Relaxed structures: Pb3SnS2Se2

One point defect at a time was put into Pb3SnS2Se2: Se vacancy; Pb vacancy (next to 2 S and 4 Se). The perfect cell has 32 atoms. Its lattice was held, and the atoms relaxed.

Pb3SnS2Se2 (Cmmm), relaxed in r2SCAN (VASP):
{"group": "Cmmm", "cell": {"a": 8.543, "b": 12.099, "c": 4.27}, "sites": [["Pb", "2c", 0, 0.5, 0.5], ["Pb", "4e", 0.25, 0.25, 0], ["S", "4j", 0, 0.2472, 0.5], ["Se", "4g", 0.2446, 0, 0], ["Sn", "2d", 0, 0, 0.5]]}

Pb3SnS2Se2 (Cmmm), relaxed in PBEsol (VASP):
{"group": "Cmmm", "cell": {"a": 8.437, "b": 11.948, "c": 4.215}, "sites": [["Pb", "2c", 0, 0.5, 0.5], ["Pb", "4e", 0.25, 0.25, 0], ["S", "4j", 0, 0.2469, 0.5], ["Se", "4g", 0.2444, 0, 0], ["Sn", "2d", 0, 0, 0.5]]}

Pb3SnS2Se2 (Cmmm), relaxed in AM05 (SIESTA):
{"group": "Cmmm", "cell": {"a": 8.519, "b": 12.063, "c": 4.256}, "sites": [["Pb", "2c", 0, 0.5, 0.5], ["Pb", "4e", 0.25, 0.25, 0], ["S", "4j", 0, 0.247, 0.5], ["Se", "4g", 0.2446, 0, 0], ["Sn", "2d", 0, 0, 0.5]]}

A neutral Se vacancy in Pb3SnS2Se2 (Cmmm), 32-atom cell, relaxed in r2SCAN (VASP):
{"group": "Imm2", "cell": {"a": 12.099, "b": 17.08, "c": 8.543}, "sites": [["Pb", "4c", 0.2427, 0, 0.7347], ["Pb", "4c", 0.2499, 0.5, 0.7384], ["Pb", "4d", 0, 0.1089, 0.5207], ["Pb", "4d", 0, 0.3751, 0.5005], ["Pb", "8e", 0.2498, 0.2497, 0.2427], ["S", "8e", 0.2472, 0.3761, 0.0082], ["S", "8e", 0.2473, 0.1261, 0.0063], ["Se", "2a", 0, 0, 0.2509], ["Se", "2b", 0, 0.5, 0.2475], ["Se", "2b", 0, 0.5, 0.744], ["Se", "4d", 0, 0.2446, 0.2321], ["Se", "4d", 0, 0.2489, 0.7583], ["Sn", "4d", 0, 0.1282, 0.9989], ["Sn", "4d", 0, 0.3725, 0.0029]]}

A neutral Se vacancy in Pb3SnS2Se2 (Cmmm), 32-atom cell, relaxed in PBEsol (VASP):
{"group": "Imm2", "cell": {"a": 11.948, "b": 16.858, "c": 8.437}, "sites": [["Pb", "4c", 0.2417, 0, 0.7467], ["Pb", "4c", 0.2495, 0.5, 0.7484], ["Pb", "4d", 0, 0.1157, 0.5154], ["Pb", "4d", 0, 0.3736, 0.4981], ["Pb", "8e", 0.2494, 0.2494, 0.2495], ["S", "8e", 0.2467, 0.1249, 0.9984], ["S", "8e", 0.2471, 0.3755, 0.002], ["Se", "2a", 0, 0, 0.2446], ["Se", "2b", 0, 0.5, 0.2442], ["Se", "2b", 0, 0.5, 0.7531], ["Se", "4d", 0, 0.242, 0.2423], ["Se", "4d", 0, 0.249, 0.7553], ["Sn", "4d", 0, 0.1222, 0.9925], ["Sn", "4d", 0, 0.3733, 0.0029]]}

A neutral Se vacancy in Pb3SnS2Se2 (Cmmm), 32-atom cell, relaxed in AM05 (SIESTA):
{"group": "Imm2", "cell": {"a": 12.063, "b": 17.024, "c": 8.519}, "sites": [["Pb", "4c", 0.2414, 0, 0.7476], ["Pb", "4c", 0.2493, 0.5, 0.7492], ["Pb", "4d", 0, 0.1159, 0.5156], ["Pb", "4d", 0, 0.3736, 0.4979], ["Pb", "8e", 0.2491, 0.2492, 0.2501], ["S", "8e", 0.2465, 0.1248, 0.998], ["S", "8e", 0.2474, 0.3755, 0.0022], ["Se", "2a", 0, 0, 0.2443], ["Se", "2b", 0, 0.5, 0.2443], ["Se", "2b", 0, 0.5, 0.752], ["Se", "4d", 0, 0.2428, 0.2413], ["Se", "4d", 0, 0.2487, 0.7548], ["Sn", "4d", 0, 0.1216, 0.9917], ["Sn", "4d", 0, 0.3735, 0.0033]]}

A neutral Pb vacancy (next to 2 S and 4 Se) in Pb3SnS2Se2 (Cmmm), 32-atom cell, relaxed in r2SCAN (VASP):
{"group": "Immm", "cell": {"a": 8.543, "b": 12.099, "c": 17.08}, "sites": [["Pb", "2d", 0, 0.5, 0], ["Pb", "4j", 0, 0.5, 0.2576], ["Pb", "16o", 0.2492, 0.2502, 0.125], ["S", "4g", 0, 0.2446, 0], ["S", "4h", 0, 0.2102, 0.5], ["S", "8l", 0, 0.2505, 0.2476], ["Se", "8m", 0.232, 0, 0.3834], ["Se", "8m", 0.2472, 0, 0.1252], ["Sn", "2a", 0, 0, 0], ["Sn", "2c", 0, 0, 0.5], ["Sn", "4i", 0, 0, 0.2428]]}

A neutral Pb vacancy (next to 2 S and 4 Se) in Pb3SnS2Se2 (Cmmm), 32-atom cell, relaxed in PBEsol (VASP):
{"group": "Immm", "cell": {"a": 8.437, "b": 11.948, "c": 16.858}, "sites": [["Pb", "2d", 0, 0.5, 0], ["Pb", "4j", 0, 0.5, 0.2555], ["Pb", "16o", 0.2498, 0.2494, 0.1249], ["S", "4g", 0, 0.2446, 0], ["S", "4h", 0, 0.2138, 0.5], ["S", "8l", 0, 0.2499, 0.248], ["Se", "8m", 0.2343, 0, 0.3815], ["Se", "8m", 0.2478, 0, 0.1244], ["Sn", "2a", 0, 0, 0], ["Sn", "2c", 0, 0, 0.5], ["Sn", "4i", 0, 0, 0.2438]]}

A neutral Pb vacancy (next to 2 S and 4 Se) in Pb3SnS2Se2 (Cmmm), 32-atom cell, relaxed in AM05 (SIESTA):
{"group": "Immm", "cell": {"a": 8.519, "b": 12.063, "c": 17.024}, "sites": [["Pb", "2d", 0, 0.5, 0], ["Pb", "4j", 0, 0.5, 0.2555], ["Pb", "16o", 0.2496, 0.2498, 0.125], ["S", "4g", 0, 0.2446, 0], ["S", "4h", 0, 0.2125, 0.5], ["S", "8l", 0, 0.2502, 0.248], ["Se", "8m", 0.2335, 0, 0.3823], ["Se", "8m", 0.2475, 0, 0.1248], ["Sn", "2a", 0, 0, 0], ["Sn", "2c", 0, 0, 0.5], ["Sn", "4i", 0, 0, 0.2433]]}
